Computed properties of Ba2PdSn6 (P-3m1)

The starting structure is a calculated one from the Alexandria database (agm003506451).

r2SCAN: meta-GGA DFT (our DFT code), gave the structure
PBEsol: plane-wave DFT (our DFT code), relaxed for itself
PET-OMAD-S: machine-learned potential, relaxed for itself

Computing times, on virtual CPUs of a shared AMD EPYC server
Method | k-points | One run
r2SCAN (our DFT code) | 5×5×5 | 52 s on 1 CPU
r2SCAN (VASP) | 5×5×5 | not given
PBEsol (our DFT code) | 5×5×5 | 31 s on 1 CPU
r2SCAN+SOC (our DFT code) | 5×5×5 | 46 s on 2 CPUs
r2SCAN-L (VASP) | 5×5×5 | not given
HSE06 (our DFT code) | 5×5×5 | 45 s on 6 CPUs
HSE12s (our DFT code) | 5×5×5 | 48 s on 6 CPUs
PET-OMAD-S | n/a | under 1 s on 1 CPU
One run is the wall time to compute the 9-atom cell from scratch, at fixed geometry with those k-points, plus any analysis of its bands, orbitals and charges, which differs between methods.

The density of states is a broadened average over interpolated bands, and can be 20% or more from the value at the Fermi level itself.

Formation energy (eV/atom): r2SCAN gives −0.560, PBEsol gives −0.608, PET-OMAD-S gives −0.584
Volume per atom (Å³): r2SCAN gives 29.23, PBEsol gives 27.53, PET-OMAD-S gives 27.88
Bulk modulus (GPa): PBEsol gives 44, PET-OMAD-S gives 41
Density of states at E_F (states/eV per atom): r2SCAN gives 0.36, PBEsol gives 0.40
Shear modulus (GPa): PBEsol gives 26, PET-OMAD-S gives 23
Debye temperature from elasticity (K): PBEsol gives 204, PET-OMAD-S gives 194
Highest phonon at Γ (cm⁻¹): PBEsol gives 155, PET-OMAD-S gives 160

It has no band gap in r2SCAN. It has none in HSE06 or HSE12s either.

At 0 K, PBEsol finds no imaginary vibration at the zone centre.

data_Ba2PdSn6
_symmetry_space_group_name_H-M 'P-3m1'
_symmetry_Int_Tables_number 164
_cell_length_a 7.046
_cell_length_b 7.046
_cell_length_c 6.119
_cell_angle_alpha 90
_cell_angle_beta 90
_cell_angle_gamma 120
loop_
_atom_site_label
_atom_site_fract_x
_atom_site_fract_y
_atom_site_fract_z
Pd1 0 0 0
Sn1 0.1618 0.3236 0.3149
Ba1 0.6667 0.3333 0.1691